Crystal record: Ge2BiSbS2Te3 (Cm)

Ge2BiSbS2Te3 was built from Ge2Bi2S2Te3 (R3m; itself made from Ge2Bi2Te5 by substitution) by replacing 50% of the Bi by Sb in an ordered pattern.

Method
rev-vdW-DF2: plane-wave DFT (VASP), gave the structure
HSE06: hybrid DFT (VASP), at the rev-vdW-DF2 geometry
r2SCAN+rVV10: meta-GGA DFT (VASP), at the rev-vdW-DF2 geometry

Computing times, on virtual CPUs of a shared Intel Xeon server
Method | k-points | One run
rev-vdW-DF2 (VASP) | 5×3×5 | 4.4 min on 16 CPUs
r2SCAN+rVV10 (VASP) | 5×3×5 | 8 min on 6 CPUs
MGGAC (VASP) | 5×3×5 | 5.6 min on 6 CPUs
HSE06 (VASP) | 3×2×3 | 11 min on 16 CPUs
One run is the wall time to compute the 18-atom cell from scratch, at fixed geometry with those k-points, plus any analysis of its bands, orbitals and charges, which differs between methods.

Spin-orbit coupling is left out of the properties listed below, though the crystal holds Bi, Sb and Te. The formation energy's elemental references include the S8 molecule.

Structure
The crystal is monoclinic (Cm). Its primitive cell in POSCAR format:
Ge2BiSbS2Te3
1.0
-2.059 -3.5663 0
6.1898 -3.5737 -0.003
-2.0672 -1.184 17.1666
S Ge Te Sb Bi
4 4 6 2 2
Direct
0.0159 0.0168 0.9683
0.5139 0.4738 0.9722
0.0958 0.3052 0.8083
0.5937 0.7998 0.8127
0.1231 0.9574 0.7538
0.6244 0.4601 0.7511
0.233 0.2559 0.534
0.734 0.7561 0.532
0.9147 0.7016 0.1707
0.4135 0.1883 0.1729
0.69 0.1027 0.6201
0.1903 0.6057 0.6193
0.2986 0.9051 0.4028
0.798 0.3946 0.404
0.8533 0.0483 0.2935
0.9753 0.3392 0.0495
0.3531 0.5483 0.2937
0.4795 0.8409 0.0411

Properties
Band gap (eV): rev-vdW-DF2 gives 0.39, HSE06 gives 0.74, r2SCAN+rVV10 gives 0.57
Formation energy (eV/atom): rev-vdW-DF2 gives −0.170
Volume per atom (Å³): rev-vdW-DF2 gives 28.07
Harmonic-mean hole mass (m_e): rev-vdW-DF2 gives 0.42, r2SCAN+rVV10 gives 0.43

In rev-vdW-DF2 the gap is nearly direct in this ordered cell; the valence edge is mainly S p and Te p.